Relaxed structures: Ni3Si5As

In Ni3Si5As, every As atom was replaced by P, Sb or Bi. Each began in the structure of Ni3Si5As, and the atoms and the lattice relaxed within its symmetry.

Ni3Si5Sb (P3m1), held on the lattice of Ni3Si5As, relaxed in PBEsol (VASP):
{"group": "P3m1", "cell": {"a": 3.811, "c": 9.789}, "sites": [["Ni", "1a", 0, 0, 0.9927], ["Ni", "1b", "1/3", "2/3", 0.6891], ["Ni", "1c", "2/3", "1/3", 0.2992], ["Sb", "1b", "1/3", "2/3", 0.4218], ["Si", "1a", 0, 0, 0.2253], ["Si", "1a", 0, 0, 0.7614], ["Si", "1b", "1/3", "2/3", 0.9198], ["Si", "1c", "2/3", "1/3", 0.0731], ["Si", "1c", "2/3", "1/3", 0.6176]]}
